Relaxed structures: Au

The outermost plane of Au on both faces of a (001) film of Au was replaced by Fe, Cu or Pt. The film has 5 atoms in its cell. They relaxed, at the in-plane lattice that an earlier step gave it.

A (001) film of Au, about 10 Å thick, relaxed in PBE (GPAW):
5
Lattice="2.9371 0 0 0 2.9371 0 0 0 21.3073" pbc="T T F"
Au 1.469 1.469 6.469
Au 0 0 8.547
Au 1.469 1.469 10.654
Au 0 0 12.761
Au 1.469 1.469 14.838

A (001) film of Au, about 10 Å thick, with Fe for the outermost Au, spin-polarized, relaxed in PBE (GPAW):
5
Lattice="2.9371 0 0 0 2.9371 0 0 0 21.2523" pbc="T T F"
Fe 1.469 1.469 6.767
Au 0 0 8.486
Au 1.469 1.469 10.626
Au 0 0 12.766
Fe 1.469 1.469 14.485

A (001) film of Au, about 10 Å thick, with Cu for the outermost Au, relaxed in PBE (GPAW):
5
Lattice="2.9371 0 0 0 2.9371 0 0 0 21.2523" pbc="T T F"
Cu 1.469 1.469 6.853
Au 0 0 8.492
Au 1.469 1.469 10.626
Au 0 0 12.76
Cu 1.469 1.469 14.399

A (001) film of Au, about 10 Å thick, with Pt for the outermost Au, relaxed in PBE (GPAW):
5
Lattice="2.9371 0 0 0 2.9371 0 0 0 21.2523" pbc="T T F"
Pt 1.469 1.469 6.584
Au 0 0 8.535
Au 1.469 1.469 10.626
Au 0 0 12.717
Pt 1.469 1.469 14.668
